Relaxed structures: HfSnSSe3

In HfSnSSe3, one S atom in 6 (next to 3 Sn) was replaced by Cl or As. All runs used one cell of 36 atoms, in which the atoms and the lattice relaxed.

HfSnSSe3 (P3m1), relaxed in r2SCAN+D3(BJ)-ATM:
{"group": "P3m1", "cell": {"a": 3.755, "c": 24.803}, "sites": [["Hf", "1a", 0, 0, 0.0039], ["Hf", "1a", 0, 0, 0.4936], ["S", "1b", "1/3", "2/3", 0.1901], ["S", "1b", "1/3", "2/3", 0.4389], ["Se", "1b", "1/3", "2/3", 0.685], ["Se", "1b", "1/3", "2/3", 0.9411], ["Se", "1c", "2/3", "1/3", 0.0667], ["Se", "1c", "2/3", "1/3", 0.3122], ["Se", "1c", "2/3", "1/3", 0.5573], ["Se", "1c", "2/3", "1/3", 0.8137], ["Sn", "1a", 0, 0, 0.2481], ["Sn", "1a", 0, 0, 0.7494]]}

HfSnSSe3 (P3m1), relaxed in HSE06+D3(BJ):
{"group": "P3m1", "cell": {"a": 3.708, "c": 23.688}, "sites": [["Hf", "1a", 0, 0, 0.0037], ["Hf", "1a", 0, 0, 0.4939], ["S", "1b", "1/3", "2/3", 0.1876], ["S", "1b", "1/3", "2/3", 0.436], ["Se", "1b", "1/3", "2/3", 0.6824], ["Se", "1b", "1/3", "2/3", 0.9373], ["Se", "1c", "2/3", "1/3", 0.0698], ["Se", "1c", "2/3", "1/3", 0.3145], ["Se", "1c", "2/3", "1/3", 0.561], ["Se", "1c", "2/3", "1/3", 0.8164], ["Sn", "1a", 0, 0, 0.2478], ["Sn", "1a", 0, 0, 0.7494]]}

Cl substituting for S (next to 3 Sn) in HfSnSSe3 (P3m1), 1 in 6, relaxed in r2SCAN+D3(BJ):
{"group": "P31m", "cell": {"a": 6.52, "c": 24.639}, "sites": [["Cl", "1a", 0, 0, 0.813], ["Hf", "3c", 0, 0.3333, 0.9973], ["Hf", "3c", 0, 0.3334, 0.5056], ["S", "1a", 0, 0, 0.5605], ["S", "2b", "1/3", "2/3", 0.5608], ["S", "2b", "1/3", "2/3", 0.8111], ["Se", "1a", 0, 0, 0.0603], ["Se", "1a", 0, 0, 0.3156], ["Se", "2b", "1/3", "2/3", 0.0603], ["Se", "2b", "1/3", "2/3", 0.3156], ["Se", "3c", 0, 0.6664, 0.9343], ["Se", "3c", 0, 0.6665, 0.4419], ["Se", "3c", 0, 0.6667, 0.1863], ["Se", "3c", 0, 0.6804, 0.6861], ["Sn", "3c", 0, 0.3333, 0.2509], ["Sn", "3c", 0, 0.3534, 0.7492]]}

Cl substituting for S (next to 3 Sn) in HfSnSSe3 (P3m1), 1 in 6, relaxed in rVV10:
{"group": "P31m", "cell": {"a": 6.631, "c": 24.491}, "sites": [["Cl", "1a", 0, 0, 0.8155], ["Hf", "3c", 0, 0.3332, 0.997], ["Hf", "3c", 0, 0.3334, 0.506], ["S", "1a", 0, 0, 0.5611], ["S", "2b", "1/3", "2/3", 0.5616], ["S", "2b", "1/3", "2/3", 0.8135], ["Se", "1a", 0, 0, 0.0614], ["Se", "1a", 0, 0, 0.3179], ["Se", "2b", "1/3", "2/3", 0.0613], ["Se", "2b", "1/3", "2/3", 0.3179], ["Se", "3c", 0, 0.6662, 0.9329], ["Se", "3c", 0, 0.6664, 0.4407], ["Se", "3c", 0, 0.6667, 0.184], ["Se", "3c", 0, 0.6803, 0.6841], ["Sn", "3c", 0, 0.3333, 0.2509], ["Sn", "3c", 0, 0.3536, 0.7495]]}

Cl substituting for S (next to 3 Sn) in HfSnSSe3 (P3m1), 1 in 6, relaxed in r2SCAN+D3(BJ)-ATM:
{"group": "P31m", "cell": {"a": 6.527, "c": 24.832}, "sites": [["Cl", "1a", 0, 0, 0.8124], ["Hf", "3c", 0, 0.3333, 0.9974], ["Hf", "3c", 0, 0.3334, 0.5056], ["S", "1a", 0, 0, 0.56], ["S", "2b", "1/3", "2/3", 0.5603], ["S", "2b", "1/3", "2/3", 0.8105], ["Se", "1a", 0, 0, 0.0599], ["Se", "1a", 0, 0, 0.3151], ["Se", "2b", "1/3", "2/3", 0.0598], ["Se", "2b", "1/3", "2/3", 0.3151], ["Se", "3c", 0, 0.6664, 0.9349], ["Se", "3c", 0, 0.6665, 0.4424], ["Se", "3c", 0, 0.6667, 0.1868], ["Se", "3c", 0, 0.6806, 0.6865], ["Sn", "3c", 0, 0.3333, 0.2509], ["Sn", "3c", 0, 0.3535, 0.7491]]}

As substituting for S (next to 3 Sn) in HfSnSSe3 (P3m1), 1 in 6, relaxed in r2SCAN+D3(BJ):
{"group": "P31m", "cell": {"a": 6.527, "c": 24.308}, "sites": [["As", "1a", 0, 0, 0.8165], ["Hf", "3c", 0, 0.333, 0.9944], ["Hf", "3c", 0, 0.3333, 0.5071], ["S", "1a", 0, 0, 0.5624], ["S", "2b", "1/3", "2/3", 0.5623], ["S", "2b", "1/3", "2/3", 0.813], ["Se", "1a", 0, 0, 0.0583], ["Se", "1a", 0, 0, 0.3151], ["Se", "2b", "1/3", "2/3", 0.0578], ["Se", "2b", "1/3", "2/3", 0.3151], ["Se", "3c", 0, 0.6624, 0.6878], ["Se", "3c", 0, 0.6666, 0.1842], ["Se", "3c", 0, 0.6667, 0.4423], ["Se", "3c", 0, 0.669, 0.9306], ["Sn", "3c", 0, 0.3334, 0.2498], ["Sn", "3c", 0, 0.3384, 0.7544]]}

As substituting for S (next to 3 Sn) in HfSnSSe3 (P3m1), 1 in 6, relaxed in rVV10:
{"group": "P31m", "cell": {"a": 6.625, "c": 24.366}, "sites": [["As", "1a", 0, 0, 0.8202], ["Hf", "3c", 0, 0.333, 0.9959], ["Hf", "3c", 0, 0.3334, 0.5059], ["S", "1a", 0, 0, 0.5614], ["S", "2b", "1/3", "2/3", 0.5609], ["S", "2b", "1/3", "2/3", 0.8147], ["Se", "1a", 0, 0, 0.0607], ["Se", "1a", 0, 0, 0.3172], ["Se", "2b", "1/3", "2/3", 0.0603], ["Se", "2b", "1/3", "2/3", 0.3172], ["Se", "3c", 0, 0.6589, 0.685], ["Se", "3c", 0, 0.6666, 0.1825], ["Se", "3c", 0, 0.6669, 0.4399], ["Se", "3c", 0, 0.6683, 0.9312], ["Sn", "3c", 0, 0.3334, 0.25], ["Sn", "3c", 0, 0.3351, 0.7546]]}

As substituting for S (next to 3 Sn) in HfSnSSe3 (P3m1), 1 in 6, relaxed in r2SCAN+D3(BJ)-ATM:
{"group": "P31m", "cell": {"a": 6.529, "c": 24.553}, "sites": [["As", "1a", 0, 0, 0.8168], ["Hf", "3c", 0, 0.333, 0.9947], ["Hf", "3c", 0, 0.3333, 0.5067], ["S", "1a", 0, 0, 0.5614], ["S", "2b", "1/3", "2/3", 0.5613], ["S", "2b", "1/3", "2/3", 0.8125], ["Se", "1a", 0, 0, 0.058], ["Se", "1a", 0, 0, 0.3144], ["Se", "2b", "1/3", "2/3", 0.0576], ["Se", "2b", "1/3", "2/3", 0.3145], ["Se", "3c", 0, 0.6619, 0.6883], ["Se", "3c", 0, 0.6666, 0.1847], ["Se", "3c", 0, 0.6667, 0.4424], ["Se", "3c", 0, 0.6686, 0.9316], ["Sn", "3c", 0, 0.3334, 0.2497], ["Sn", "3c", 0, 0.3373, 0.7545]]}
